Crystal record: La2Br3I3 (Amm2)

This crystal was modelled from La2Cl3I3 (Amm2; itself made from LaI3 by substitution) by replacing Cl by Br.

How was it computed?
Structure relaxed by LDA in our DFT code. Also run on that structure: the hybrid PBE0 (our DFT code) and r2SCAN (VASP). Relaxed separately: the machine-learned potential PET-MAD-S 1.6.

Spin-orbit coupling is left out of the properties listed below, though the crystal holds I. The formation energy's elemental references include the Br2 molecule and the I2 molecule.

Where are the atoms?
The crystal is orthorhombic (Amm2). Its primitive cell in extended XYZ format, in Å:
8
Lattice="-9.456 0 0 0 2.142 -6.3404 0 -2.142 -6.3404" pbc="T T T"
Br -1.749 0 -8.192
Br -4.728 0 -0.995
Br -7.707 0 -8.192
I -2.945 0 -4.575
I 0 0 -11.793
I -6.511 0 -4.575
La 0 0 -3.095
La -4.728 0 -9.308

What is known of its stability?
At 0 K, LDA finds no imaginary vibration at the zone centre.

What does the calculation predict?
Property | Method and value
Band gap (eV) | LDA gives 1.66, PBE0 gives 3.28, r2SCAN gives 2.13
Formation energy (eV/atom) | LDA gives −2.136, PET-MAD-S 1.6 gives −2.171
Volume per atom (Å³) | LDA gives 32.11, PET-MAD-S 1.6 gives 36.00
Mean static permittivity | LDA gives 9.9
Bulk modulus (GPa) | LDA gives 26, PET-MAD-S 1.6 gives 16
Harmonic-mean electron mass (m_e) | LDA gives 1.083
Harmonic-mean hole mass (m_e) | LDA gives 0.67

In LDA the gap is indirect; the valence edge is mainly I p; the conduction edge is mainly La d. RPBE in the program VASP has no result, as it relaxes the crystal to another structure. Local-orbital PBE in the program SIESTA has no result, as it relaxes the parent to another structure.

Computing times, on virtual CPUs of a shared Intel Xeon (Granite Rapids) server
Method | k-points | One run
LDA (our DFT code) | 3×6×6 | 1.9 min on 1 CPU
r2SCAN (VASP) | 3×6×6 | not given
PBE0 (our DFT code) | 2×4×4 | 5.7 min on 2 CPUs
PET-MAD-S 1.6 | n/a | under 1 s on 1 CPU
One run is the wall time to compute the 8-atom cell from scratch, at fixed geometry with those k-points, plus any analysis of its bands, orbitals and charges, which differs between methods.